Relaxed structures: EuCuO2

Films of EuCuO2 with (11-20) faces were cut to different thicknesses. Each has the bulk's composition, and bare surfaces. The in-plane lattice was held at the bulk's, and all atoms relaxed.

EuCuO2 (R-3m), spin-polarized, relaxed in PBE (VASP):
{"group": "R-3m", "cell": {"a": 3.695, "c": 17.109}, "sites": [["Cu", "3a", 0, 0, 0], ["Eu", "3b", 0, 0, 0.5], ["O", "6c", 0, 0, 0.1056]]}

The (11-20) surface of EuCuO2 (R-3m), 3.7 Å film, spin-polarized, relaxed in PBE (VASP):
8
Lattice="6.0888 0 0 -2.2429 5.9948 0 0 0 14.8477" pbc="T T F"
O 3.384 2.175 6.518
O 0.462 3.82 6.518
Cu -1.121 2.997 6.556
Eu 3.044 0 6.861
Eu 1.923 2.997 7.987
Cu 0 0 8.292
O 1.583 0.822 8.33
O 2.263 5.173 8.33
